TaRu2Rh (P-6m2)

TaRu2Rh was built from MoRu2Rh (P-6m2; itself made from Ru by substitution) by replacing Mo by Ta.

PBEsol: plane-wave DFT (our DFT code), gave the structure
PET-OMat-S: machine-learned potential, relaxed for itself

Computing times, on virtual CPUs of a shared Intel Xeon (Granite Rapids) server
Method | k-points | One run
PBEsol (our DFT code) | 15×15×4 | 31 s on 1 CPU
r2SCAN (our DFT code) | 15×15×4 | 42 s on 1 CPU
PET-OMat-S | n/a | under 1 s on 1 CPU
One run is the wall time to compute the 4-atom cell from scratch, at fixed geometry with those k-points, plus any analysis of its bands, orbitals and charges, which differs between methods.

The plasma energy is the unscreened one, from the bands' slopes on the Fermi surface, which was sampled on a fine grid of its own, and not on the k-mesh. It is not the plasmon's energy, which is shifted by transitions between bands. Among metals that have been measured, Drude fits to optical data mostly come within 10% of such values for simple and noble metals. They are up to about 40% lower for transition metals and their compounds, and lower still for strongly correlated ones. The mean over directions is a root mean square. Spin-orbit coupling can matter with Ta: in tests on metals with 5d elements, it lowered the plasma energy by 5% typically and 17% at most. The product ρλ of resistivity and mean free path follows from the Fermi surface alone, which was sampled on a fine grid of its own, and not on the k-mesh. It assumes one mean free path λ for all electrons, and gives neither ρ nor λ by itself. The smaller it is, the less resistivity a thin film's or wire's surfaces add. As a guide to real films it is rough: among metals that have been measured, fits to resistivity against thickness match it for some, and are larger for most, at times tenfold. The mean over directions is a harmonic one. Spin-orbit coupling can matter with Ta: in tests on W and Pt, it raised ρλ by 10 to 25%.

Property | PBEsol | PET-OMat-S
Formation energy (eV/atom) | 0.062 | 0.029
Volume per atom (Å³) | 14.46 | 14.94
Drude plasma energy (mean over directions), in eV | 5.53 | n/a
Resistivity times mean free path, ρλ (mean over directions), in 10⁻¹⁶ Ω m² | 5.82 | n/a

It has no band gap in PBEsol, and the states at the Fermi level are mainly Ru d and Rh d.

At 0 K, PBEsol finds an imaginary vibration in a supercell of 128 atoms, which may only come from too few k-points, though PBEsol in the program GPAW finds no imaginary vibration at the zone centre. In PBEsol it is unstable against its elements.

The crystal is hexagonal (P-6m2). Its primitive cell in JSON:
{"lattice_angstrom": [[2.751, 0.0, 0.0], [-1.3755, 2.3825, 0.0], [0.0, 0.0, 8.8223]], "species": ["Ta", "Ru", "Ru", "Rh"], "fractional": [[0.0, 0.0, 0.5], [0.3333, 0.6667, 0.2402], [0.3333, 0.6667, 0.7598], [0.0, 0.0, 0.0]]}